Relaxed structures: CdZn5Se3Te3

In CdZn5Se3Te3, every Cd atom was replaced by Mg, Hg or Pb. Each began in the structure of CdZn5Se3Te3, and the atoms and the lattice relaxed within its symmetry.

MgZn5Se3Te3 (P3m1), held on the lattice of CdZn5Se3Te3, relaxed in PBEsol:
{"group": "P3m1", "cell": {"a": 4.171, "c": 20.726}, "sites": [["Mg", "1a", 0, 0, 0.8337], ["Se", "1a", 0, 0, 0.6137], ["Se", "1b", "1/3", "2/3", 0.1334], ["Se", "1b", "1/3", "2/3", 0.46], ["Te", "1a", 0, 0, 0.2956], ["Te", "1a", 0, 0, 0.9683], ["Te", "1b", "1/3", "2/3", 0.7752], ["Zn", "1a", 0, 0, 0.1686], ["Zn", "1a", 0, 0, 0.4953], ["Zn", "1b", "1/3", "2/3", 0.0156], ["Zn", "1b", "1/3", "2/3", 0.3421], ["Zn", "1b", "1/3", "2/3", 0.6486]]}
